Computed properties of BaCu3Si (R3m)

This crystal was modelled from BaAu3Si (R3m) by replacing Au by Cu.

r2SCAN: meta-GGA DFT (our DFT code), gave the structure
HSE06: hybrid DFT (our DFT code), relaxed for itself
PBEsol: plane-wave DFT (our DFT code), relaxed for itself
HSE12s: hybrid DFT (our DFT code), relaxed for itself

Computing times, on virtual CPUs of a shared AMD EPYC server
Method | k-points | One run
r2SCAN (our DFT code) | 8×8×8 | 69 s on 1 CPU
r2SCAN (VASP) | 8×8×8 | not given
PBEsol (our DFT code) | 8×8×8 | 44 s on 1 CPU
r2SCAN+SOC (our DFT code) | 8×8×8 | 86 s on 1 CPU
HSE12s (our DFT code) | 7×7×7 | 58 s on 4 CPUs
HSE06 (our DFT code) | 7×7×7 | 52 s on 4 CPUs
One run is the wall time to compute the 5-atom cell from scratch, at fixed geometry with those k-points, plus any analysis of its bands, orbitals and charges, which differs between methods.

A machine-learned potential finds that this structure, once disturbed, distorts and gains at least 53 meV per atom. HSE06 tends to make a metal's bands too wide and its moments too large, so a GGA is often nearer to measurement. HSE12s tends to make a metal's bands too wide and its moments too large, so a GGA is often nearer to measurement. HSE12s is a refit of the screened hybrid HSE06, with more exact exchange of half the range. The density of states is a broadened average over interpolated bands, and can be 20% or more from the value at the Fermi level itself.

Property | r2SCAN | HSE06 | PBEsol | HSE12s
Formation energy (eV/atom) | −0.112 | −0.144 | −0.102 | n/a
Volume per atom (Å³) | 19.48 | 19.94 | 18.88 | 20.14
Density of states at E_F (states/eV per atom) | 0.29 | 0.25 | 0.31 | 0.27
Highest phonon at Γ (cm⁻¹) | n/a | 304 | 333 | 303

It has no band gap in r2SCAN. It has none in HSE12s or HSE06 either.

At 0 K, PBEsol finds it unstable against strain, though HSE12s finds no imaginary vibration at the zone centre.

data_BaCu3Si
_symmetry_space_group_name_H-M 'R3m'
_symmetry_Int_Tables_number 160
_cell_length_a 6.331
_cell_length_b 6.331
_cell_length_c 8.416
_cell_angle_alpha 90
_cell_angle_beta 90
_cell_angle_gamma 120
loop_
_atom_site_label
_atom_site_fract_x
_atom_site_fract_y
_atom_site_fract_z
Si1 0 0 0.5937
Ba1 0 0 0.9975
Cu1 0.0715 0.5357 0.0259